Cs4SnGeBr12 (R-3m)

The starting structure is that of Cs2SnI6 (Fm-3m), with I replaced by Br and half of the Sn replaced by Ge in one ordered arrangement.

The geometry is from PBEsol (GPAW, 550 eV cutoff) under symmetry constraints. Single-point runs followed with the hybrid HSE06@PBE (GPAW). Values from the machine-learned potential SevenNet-0 follow a separate relaxation.

Computing times, on virtual CPUs of a shared server
Method | k-points | One run
PBEsol (GPAW) | 3×3×3 | 7.2 min on 6 CPUs
HSE06@PBE (GPAW) | 2×2×2 | 8.3 min on 6 CPUs
SevenNet-0 | n/a | under 1 s on 1 CPU
One run is the wall time to compute the 18-atom cell from scratch, at fixed geometry with those k-points, plus any analysis of its bands, orbitals and charges, which differs between methods.

The formation energy's elemental references include the Br2 molecule.

Band gap (eV): PBEsol gives 0.97, HSE06@PBE gives 2.02
Formation energy (eV/atom): PBEsol gives −1.371, SevenNet-0 gives −1.339
Volume per atom (Å³): PBEsol gives 34.38, SevenNet-0 gives 38.58
Bulk modulus (GPa): SevenNet-0 gives 8
Harmonic-mean electron mass (m_e): PBEsol gives 0.365

In PBEsol the gap is direct; the valence edge is mainly Br p; the conduction edge is mainly Br p and Ge s.

At 0 K, SevenNet-0 finds no imaginary vibration in a supercell of 72 atoms.

The crystal is trigonal, R-3m (No. 166, hexagonal axes), with a = 7.599 Å, c = 37.125 Å. Its sites are Ge 3b (0, 0, 1/2); Br 18h (0.3252, 0.1626, 0.0408), 18h (0.0236, 0.5118, 0.1278); Sn 3a (0, 0, 0); Cs 6c (0, 0, 0.3755), 6c (0, 0, 0.1256). Sn has 6 Br at 2.62 Å; Ge has 6 Br at 2.50 Å.